Computed properties of In3Ga2AlAs6 (C222)

The starting structure is that of InGaAs2 (P-4m2), with 1/3 of the Ga replaced by Al in one ordered arrangement.

Our DFT code relaxed the cell in r2SCAN, with our DFT code's soft PAW datasets, plane waves to 500 eV, Gaussian smearing of 0.02 eV. That geometry also served for G0W0@r2SCAN (VASP).

Computing times, on virtual CPUs of a shared AMD EPYC server
Method | k-points | One run
r2SCAN (our DFT code) | 5×5×5 | 2.4 min on 1 CPU
r2SCAN+D3(BJ)-ATM (our DFT code) | 5×5×5 | 57 s on 1 CPU
mBEEF (VASP) | 5×5×5 | not given
HSE06 (VASP) | 3×3×3 | not given
r2SCANh (our DFT code) | 3×3×3 | 71 s on 2 CPUs
G0W0@r2SCAN (VASP) | 2×2×2 | not given
evGW0@r2SCAN (VASP) | 2×2×2 | not given
One run is the wall time to compute the 12-atom cell from scratch, at fixed geometry with those k-points, plus any analysis of its bands, orbitals and charges, which differs between methods.

The G0W0@r2SCAN gap is rough, as its basis and k-mesh aren't fully converged. For the thermal conductivity, force constants were fitted to randomly displaced supercells, with k-meshes of their own, for the phonons' Boltzmann equation with three-phonon, four-phonon and isotope scattering. The crystal is perfect, ordered and at its 0 K volume, and conduction and scattering by electrons are left out. With r2SCAN or PBEsol, half of about 90 measured crystals came within a fifth and nine in ten within a factor of 2, not counting the softest and most anharmonic, for which no value is given. A random alloy can conduct several times less than an ordered one, and tens of times less if its masses differ widely. A learned potential lacks long-range dipole forces, and is typically 10 to 25% from DFT.

data_In3Ga2AlAs6
_symmetry_space_group_name_H-M 'C222'
_symmetry_Int_Tables_number 21
_cell_length_a 5.874
_cell_length_b 17.618
_cell_length_c 5.917
_cell_angle_alpha 90
_cell_angle_beta 90
_cell_angle_gamma 90
loop_
_atom_site_label
_atom_site_fract_x
_atom_site_fract_y
_atom_site_fract_z
Al1 0 0.5 0
Ga1 0 0.1668 0
As1 0.2501 0.0832 0.2294
As2 0.25 0.75 0.23
In1 0 0 0.5
In2 0 0.3334 0.5

Band gap (eV): r2SCAN gives 0.60, G0W0@r2SCAN gives 0.94
Formation energy (eV/atom): r2SCAN gives −0.434
Volume per atom (Å³): r2SCAN gives 25.52
Mean lattice thermal conductivity at 300 K (W/(m K)): r2SCAN gives 17.7

In r2SCAN the gap is direct; the valence edge is mainly As p; the conduction edge is mainly As s, Ga s and In s. The self-consistent evGW0@r2SCAN in the program VASP gives a band gap of 0.97 eV. PBEsol+D3 in the program GPAW disagrees on the band gap, giving 0.09 eV. PBEsol in our DFT code disagrees on the band gap, giving 0.11 eV. The tight-binding model GFN1-xTB has no result, as it failed a test of convergence.

At 0 K, r2SCAN finds no imaginary vibration at the zone centre.